Monoclinic Na8Tl2ClF7Br2 from first principles

This crystal was modelled from Na4TlCl4Br (R-3m; itself made from NaCl by substitution) by replacing 87.5% of the Cl by F in an ordered pattern.

Structure relaxed by PBEsol in the program VASP. Also run on that structure: the hybrid HSE06@PBE (GPAW). Relaxed separately: the machine-learned potential PET-MAD-S 1.6.

Computing times, on virtual CPUs of a shared server
Method | k-points | One run
PBEsol (VASP) | 5×3×1 | not given
HSE06@PBE (GPAW) | 3×2×1 | 2.1 min on 4 CPUs
PET-MAD-S 1.6 | n/a | under 1 s on 1 CPU
One run is the wall time to compute the 20-atom cell from scratch, at fixed geometry with those k-points, plus any analysis of its bands, orbitals and charges, which differs between methods.

Spin-orbit coupling is left out of the properties listed below, though the crystal holds Tl. The formation energy's elemental references include the Br2 molecule.

The crystal is monoclinic (Pm). Its primitive cell in extended XYZ format, in Å:
20
Lattice="3.5962 0 0 0 -6.2056 0.048 0 2.1888 -15.8508" pbc="T T T"
Na 0 0.012 -4.355
Na 1.798 -3.218 -4.371
Na 0 -4.109 -11.234
Na 1.798 -0.857 -11.376
Na 0 0.11 -13.872
Na 1.798 -2.981 -13.789
Na 0 -4.158 -1.811
Na 1.798 -1.07 -1.844
F 0 -4.28 -5.608
F 0 0.031 -10.089
F 1.798 -2.898 -10.24
F 1.798 1.141 -12.613
F 0 -1.908 -12.633
F 1.798 -5.218 -3.109
F 0 -2.109 -3.157
Cl 1.798 -1.081 -6.125
Br 0 2.177 -15.801
Br 1.798 -0.935 -15.791
Tl 1.798 -4.716 -7.394
Tl 0 -1.914 -8.665

Property | Method and value
Band gap (eV) | PBEsol gives 0.73, HSE06@PBE gives 1.61
Formation energy (eV/atom) | PBEsol gives −2.135, PET-MAD-S 1.6 gives −2.366
Volume per atom (Å³) | PBEsol gives 17.67, PET-MAD-S 1.6 gives 17.95
Bulk modulus (GPa) | PET-MAD-S 1.6 gives 26

In PBEsol the gap is indirect; the valence edge is mainly Br p; the conduction edge is mainly Tl p and F p.

At 0 K, PET-MAD-S 1.6 finds no imaginary vibration in a supercell of 80 atoms.